Relaxed structures: HfZrSe4

In HfZrSe4, one Se atom in 24 (site 1 of 4) was replaced by Br or Bi. All runs used one cell of 36 atoms, in which the atoms and the lattice relaxed.

HfZrSe4 (P-3m1), relaxed in rev-vdW-DF2 (VASP):
{"group": "P-3m1", "cell": {"a": 3.749, "c": 24.628}, "sites": [["Hf", "2c", 0, 0, 0.375], ["Se", "2d", "1/3", "2/3", 0.0599], ["Se", "2d", "1/3", "2/3", 0.311], ["Se", "2d", "1/3", "2/3", 0.561], ["Se", "2d", "1/3", "2/3", 0.81], ["Zr", "2c", 0, 0, 0.1249]]}

Br substituting for Se (site 1 of 4) in HfZrSe4 (P-3m1), 1 in 24, spin-polarized, relaxed in rev-vdW-DF2 (VASP):
{"group": "P31m", "cell": {"a": 6.484, "c": 24.701}, "sites": [["Br", "1a", 0, 0, 0.8089], ["Hf", "3c", 0, 0.3332, 0.6238], ["Hf", "3c", 0, 0.3333, 0.3745], ["Se", "1a", 0, 0, 0.0603], ["Se", "1a", 0, 0, 0.3107], ["Se", "1a", 0, 0, 0.5601], ["Se", "2b", "1/3", "2/3", 0.0601], ["Se", "2b", "1/3", "2/3", 0.3107], ["Se", "2b", "1/3", "2/3", 0.5601], ["Se", "2b", "1/3", "2/3", 0.8103], ["Se", "3c", 0, 0.6661, 0.6879], ["Se", "3c", 0, 0.6667, 0.4385], ["Se", "3c", 0, 0.6667, 0.1902], ["Se", "3c", 0, 0.6742, 0.9414], ["Zr", "3c", 0, 0.3334, 0.1253], ["Zr", "3c", 0, 0.3514, 0.8776]]}

Bi substituting for Se (site 1 of 4) in HfZrSe4 (P-3m1), 1 in 24, spin-polarized, relaxed in rev-vdW-DF2 (VASP):
{"group": "P31m", "cell": {"a": 6.479, "c": 24.856}, "sites": [["Bi", "1a", 0, 0, 0.7964], ["Hf", "3c", 0, 0.3333, 0.6217], ["Hf", "3c", 0, "1/3", 0.3741], ["Se", "1a", 0, 0, 0.062], ["Se", "1a", 0, 0, 0.3106], ["Se", "1a", 0, 0, 0.5583], ["Se", "2b", "1/3", "2/3", 0.062], ["Se", "2b", "1/3", "2/3", 0.3106], ["Se", "2b", "1/3", "2/3", 0.5583], ["Se", "2b", "1/3", "2/3", 0.8129], ["Se", "3c", 0, 0.6666, 0.4377], ["Se", "3c", 0, 0.6667, 0.1913], ["Se", "3c", 0, 0.667, 0.6856], ["Se", "3c", 0, 0.6692, 0.9442], ["Zr", "3c", 0, 0.3334, 0.1266], ["Zr", "3c", 0, 0.3396, 0.8806]]}
